Relaxed structures: Ca5GaGe2

One point defect at a time was put into Ca5GaGe2: Ga vacancy; Ge-on-Ga antisite. The perfect cell has 32 atoms. Its lattice was held, and the atoms relaxed.

A neutral Ga vacancy in Ca5GaGe2 (I4/mcm), 32-atom cell, relaxed in r2SCAN:
{"group": "C222", "cell": {"a": 10.966, "b": 14.956, "c": 10.966}, "sites": [["Ca", "4g", 0, 0.2468, 0], ["Ca", "4h", 0, 0.2436, 0.5], ["Ca", "8l", 0.0743, 0.1091, 0.7502], ["Ca", "8l", 0.0754, 0.3869, 0.738], ["Ca", "8l", 0.2407, 0.1126, 0.0761], ["Ca", "8l", 0.2471, 0.3901, 0.4259], ["Ga", "2a", 0, 0, 0], ["Ga", "2c", 0, 0.5, 0.5], ["Ga", "2d", 0, 0, 0.5], ["Ge", "4k", 0.25, 0.25, 0.6323], ["Ge", "4k", 0.25, 0.25, 0.867], ["Ge", "8l", 0.1325, 0.2531, 0.2487]]}

A neutral Ga vacancy in Ca5GaGe2 (I4/mcm), 32-atom cell, relaxed in PBEsol:
{"group": "C222", "cell": {"a": 10.864, "b": 14.774, "c": 10.864}, "sites": [["Ca", "4g", 0, 0.2462, 0], ["Ca", "4h", 0, 0.2448, 0.5], ["Ca", "8l", 0.0751, 0.1081, 0.7499], ["Ca", "8l", 0.0762, 0.3882, 0.7396], ["Ca", "8l", 0.242, 0.1113, 0.0769], ["Ca", "8l", 0.2477, 0.3912, 0.4252], ["Ga", "2a", 0, 0, 0], ["Ga", "2c", 0, 0.5, 0.5], ["Ga", "2d", 0, 0, 0.5], ["Ge", "4k", 0.25, 0.25, 0.6317], ["Ge", "4k", 0.25, 0.25, 0.868], ["Ge", "8l", 0.1317, 0.2528, 0.2491]]}

A neutral Ge-on-Ga antisite in Ca5GaGe2 (I4/mcm), 32-atom cell, relaxed in r2SCAN:
{"group": "C222", "cell": {"a": 10.966, "b": 14.956, "c": 10.966}, "sites": [["Ca", "4g", 0, 0.248, 0], ["Ca", "4h", 0, 0.2531, 0.5], ["Ca", "8l", 0.0708, 0.1106, 0.7493], ["Ca", "8l", 0.073, 0.3902, 0.7541], ["Ca", "8l", 0.2465, 0.3902, 0.0728], ["Ca", "8l", 0.2487, 0.1106, 0.4284], ["Ga", "2a", 0, 0, 0], ["Ga", "2c", 0, 0.5, 0.5], ["Ga", "2d", 0, 0, 0.5], ["Ge", "2b", 0, 0.5, 0], ["Ge", "4k", 0.25, 0.25, 0.6348], ["Ge", "4k", 0.25, 0.25, 0.867], ["Ge", "8l", 0.1338, 0.2506, 0.2503]]}

A neutral Ge-on-Ga antisite in Ca5GaGe2 (I4/mcm), 32-atom cell, relaxed in PBEsol:
{"group": "C222", "cell": {"a": 10.864, "b": 14.774, "c": 10.864}, "sites": [["Ca", "4g", 0, 0.2488, 0], ["Ca", "4h", 0, 0.2527, 0.5], ["Ca", "8l", 0.0722, 0.1095, 0.7496], ["Ca", "8l", 0.0741, 0.3914, 0.7539], ["Ca", "8l", 0.2468, 0.3913, 0.0738], ["Ca", "8l", 0.2488, 0.1094, 0.4271], ["Ga", "2a", 0, 0, 0], ["Ga", "2c", 0, 0.5, 0.5], ["Ga", "2d", 0, 0, 0.5], ["Ge", "2b", 0, 0.5, 0], ["Ge", "4k", 0.25, 0.25, 0.6337], ["Ge", "4k", 0.25, 0.25, 0.8678], ["Ge", "8l", 0.1329, 0.2505, 0.2503]]}
